Monoclinic TaAlSeCl4 from first principles

This crystal was derived from TaGaOCl4 (C2) by replacing O by Se, then replacing Ga by Al.

How was it computed?
The geometry is from r2SCAN (our DFT code, 500 eV cutoff) under symmetry constraints. Single-point runs followed with the hybrid HSE06 (our DFT code). Values from PBEsol (our DFT code) follow a separate relaxation.

Computing times, on virtual CPUs of a shared AMD EPYC server
Method | k-points | One run
r2SCAN (our DFT code) | 6×6×5 | 1.9 min on 1 CPU
PBEsol (our DFT code) | 6×6×5 | 58 s on 1 CPU
r2SCAN+SOC (our DFT code) | 6×6×5 | 3.5 min on 2 CPUs
LMBJ (VASP) | 6×6×5 | not given
HSE06 (our DFT code) | 3×3×3 | 60 s on 1 CPU
DD-r2SCANH (our DFT code) | 3×3×3 | 2 min on 1 CPU
One run is the wall time to compute the 7-atom cell from scratch, at fixed geometry with those k-points, plus any analysis of its bands, orbitals and charges, which differs between methods. One run of DD-r2SCANH (our DFT code) leaves out the run for its permittivity.

An atom moved by 0.8 Å as the cell relaxed, so its bonds may not be those that it was built with. A machine-learned potential finds that this structure, once disturbed, distorts and gains at least 17 meV per atom.

Where are the atoms?
The crystal is monoclinic (C2). Its primitive cell in extended XYZ format, in Å:
7
Lattice="5.743 -2.9056 0.277 5.743 2.9056 0.277 -2.7881 0 6.1648" pbc="T T T"
Se 4.349 -2.008 3.359
Cl 6.463 0.795 2.395
Cl 2.235 0.795 4.324
Cl 5.254 0.912 5.45
Cl 3.444 0.912 1.269
Al 5.743 2.219 0.277
Ta 4.349 0.266 3.359

What is known of its stability?
At 0 K, r2SCAN finds it unstable, with imaginary vibration at the zone centre (down to 49i cm⁻¹).

What does the calculation predict?
Band gap (eV): r2SCAN gives 0.88, HSE06 gives 1.44, PBEsol gives 0.53
Formation energy (eV/atom): r2SCAN gives −1.082, PBEsol gives −0.938
Volume per atom (Å³): r2SCAN gives 30.03, PBEsol gives 28.62
Harmonic-mean electron mass (m_e): r2SCAN gives 2.283, PBEsol gives 2.028

In r2SCAN the gap is indirect; the valence edge is mainly Al s and Cl p; the conduction edge is mainly Ta d. LDA in the program GPAW disagrees on the volume per atom, giving 23.36 Å³. Local-orbital LDA in the program SIESTA disagrees on the volume per atom, giving 23.52 Å³. The machine-learned potential SevenNet-l3i5 has no result, as it relaxes the crystal to another structure.